Relaxed structures: WMoTe4

In WMoTe4, one Te atom in 16 (site 3 of 4) was replaced by Cl, Se or Bi. All runs used one cell of 24 atoms, in which the atoms and the lattice relaxed.

Cl substituting for Te (site 3 of 4) in WMoTe4 (P21/m), 1 in 16, relaxed in PBE+D3(BJ):
24
Lattice="0 -6.9025 0 6.2611 3.4513 -0.0767 -1.0967 3.4513 13.6447" pbc="T T T"
W 1.183 -6.184 0.127
W 1.183 -2.444 0.127
Te 3.674 -2.556 1.472
Te 3.674 0.83 1.472
Cl 0.629 -4.314 1.68
Te 0.46 -0.863 2.201
Te 3.015 -0.863 4.714
Te 2.989 2.588 4.706
Te -0.184 -2.602 5.346
Te -0.184 0.877 5.346
Mo 3.653 -2.589 6.674
Mo 3.653 0.864 6.674
Mo 1.387 -0.863 6.878
Mo 1.401 2.588 6.905
Te 5.231 -0.863 8.207
Te 5.232 2.588 8.206
Te 2.046 -2.578 8.858
Te 2.046 0.853 8.858
Te 4.739 0.843 11.504
Te 4.739 4.334 11.504
Te 1.635 2.588 12.131
Te 1.555 -0.863 12.234
W 4.139 2.588 13.472
W 4.077 6.04 13.519

Se substituting for Te (site 3 of 4) in WMoTe4 (P21/m), 1 in 16, relaxed in PBE+D3(BJ):
24
Lattice="0 -6.9154 0 6.2921 3.4577 -0.0421 -1.03 3.4577 13.4239" pbc="T T T"
W 1.16 -6.032 0.145
W 1.16 -2.612 0.145
Te 3.666 -2.599 1.46
Te 3.666 0.871 1.46
Se 0.53 -4.322 1.903
Te 0.523 -0.864 2.121
Te 3.095 -0.864 4.62
Te 3.065 2.593 4.611
Te -0.129 -2.599 5.241
Te -0.129 0.871 5.241
Mo 3.725 -2.599 6.58
Mo 3.725 0.87 6.58
Mo 1.445 -0.864 6.768
Mo 1.447 2.593 6.777
Te 5.298 -0.864 8.096
Te 5.304 2.593 8.095
Te 2.093 -2.592 8.742
Te 2.093 0.863 8.742
Te 4.825 0.867 11.319
Te 4.825 4.319 11.319
Te 1.696 -0.864 11.991
Te 1.688 2.593 12.01
W 4.186 2.593 13.31
W 4.189 6.051 13.305

Bi substituting for Te (site 3 of 4) in WMoTe4 (P21/m), 1 in 16, relaxed in PBE+D3(BJ):
24
Lattice="0 -6.9597 0 6.3018 3.4798 0.1096 -0.7062 3.4798 13.3525" pbc="T T T"
W 1.103 -6.084 0.123
W 1.103 -2.616 0.123
Te 3.575 -2.605 1.46
Te 3.575 0.865 1.46
Te 0.429 -0.87 2.096
Bi 0.429 -4.35 2.278
Te 3.336 -0.87 4.663
Te 3.339 2.61 4.665
Te 0.136 -2.608 5.279
Te 0.136 0.868 5.279
Mo 3.949 -2.608 6.645
Mo 3.949 0.868 6.645
Mo 1.682 -0.87 6.807
Mo 1.676 2.61 6.802
Te 5.488 -0.87 8.185
Te 5.491 2.61 8.183
Te 2.285 -2.611 8.783
Te 2.285 0.871 8.783
Te 5.135 0.867 11.345
Te 5.135 4.352 11.345
Te 1.983 -0.87 11.98
Te 1.983 2.61 11.979
W 4.478 2.61 13.316
W 4.466 6.09 13.323
